Computed properties of CoAgAlSb (Pmn21)

The starting structure is that of NiSi (Pnma), with Si replaced by equal parts of Al and Sb and Ni replaced by equal parts of Co and Ag in one ordered arrangement.

The geometry is from PBE (420 eV cutoff) under symmetry constraints. Values from the machine-learned potential PET-OMat-S follow a separate relaxation.

Computing times, on virtual CPUs of a shared Intel Xeon (Granite Rapids) server
Method | k-points | One run
PBE | 10×6×7 | 1.7 min on 2 CPUs
r2SCAN+rVV10 | 10×6×7 | 3.3 min on 1 CPU
PET-OMat-S | n/a | under 1 s on 1 CPU
One run is the wall time to compute the 8-atom cell from scratch, at fixed geometry with those k-points, plus any analysis of its bands, orbitals and charges, which differs between methods.

A machine-learned potential finds that this structure, once disturbed, distorts and gains at least 32 meV per atom. The density of states is a broadened average over interpolated bands, and can be 20% or more from the value at the Fermi level itself. The properties listed below are for a state with no moment on Co.

Property | PBE | PET-OMat-S
Formation energy (eV/atom) | 0.030 | 0.027
Volume per atom (Å³) | 17.21 | 17.24
Density of states at E_F (states/eV per atom) | 0.56 | n/a

It has no band gap in PBE.

At 0 K, PET-OMat-S finds it unstable against strain. In PBE it is unstable against its elements.

{"space_group": "Pmn21 (No. 31)", "abc_angstrom": [3.881, 6.821, 5.202], "angles": [90, 90, 90], "sites": [["Al", "2a", 0, 0.3356, 0.1468], ["Co", "2a", 0, 0.7984, 0.8559], ["Ag", "2a", 0, 0.405, 0.6473], ["Sb", "2a", 0, 0.9222, 0.35]]}